Relaxed structures: TaNbN2

In TaNbN2, every N atom was replaced by C or P. Each began in the structure of TaNbN2, and the atoms and the lattice relaxed within its symmetry.

TaNbC2 (Pmm2), held on the lattice of TaNbN2, relaxed in PBEsol (GPAW):
{"group": "Pmm2", "cell": {"a": 2.863, "b": 2.929, "c": 5.07}, "sites": [["C", "1a", 0, 0, 0.3341], ["C", "1b", 0, 0.5, 0.8324], ["Nb", "1d", 0.5, 0.5, 0.1669], ["Ta", "1c", 0.5, 0, 0.6667]]}
